YAlN2 (Pmmn)

YAlN2 was derived from ScAlN2 (Pmmn; itself made from ScN by substitution) by replacing Sc by Y.

The geometry is from PBEsol (VASP, 520 eV cutoff) under symmetry constraints. Single-point runs followed with mBJ (VASP). Values from the machine-learned potential MACE-MPA-0 follow a separate relaxation.

Computing times, on virtual CPUs of a shared server
Method | k-points | One run
PBEsol (VASP) | 13×9×6 | 4.1 min on 1 CPU
mBJ (VASP) | 13×9×6 | 11 min on 1 CPU
MACE-MPA-0 | n/a | under 1 s on 1 CPU
One run is the wall time to compute the 8-atom cell from scratch, at fixed geometry with those k-points, plus any analysis of its bands, orbitals and charges, which differs between methods.

A machine-learned potential finds that this structure, once disturbed, distorts and gains at least 32 meV per atom.

Orthorhombic, Pmmn (No. 59, origin choice 1), with a = 3.111 Å, b = 4.701 Å, c = 6.266 Å
N 2b (1/2, 0, 0.148), 2b (0, 1/2, 0.411)
Al 2a (0, 0, 0.378)
Y 2a (0, 0, 0.855)

Y has 6 N at 2.28 to 2.41 Å; Al has 6 N at 2.04 to 2.36 Å.

Method | Band gap (eV) | Formation energy (eV/atom) | Volume per atom (Å³) | Harmonic-mean hole mass (m_e)
PBEsol | 0.91 | −1.418 | 11.45 | 0.42
mBJ | 1.89 | n/a | n/a | 0.51
MACE-MPA-0 | n/a | −1.271 | 11.77 | n/a

In PBEsol the gap is nearly direct; the valence edge is mainly N p; the conduction edge is mainly Y d.

At 0 K, MACE-MPA-0 finds it unstable, with imaginary vibration at the zone centre (down to 315i cm⁻¹).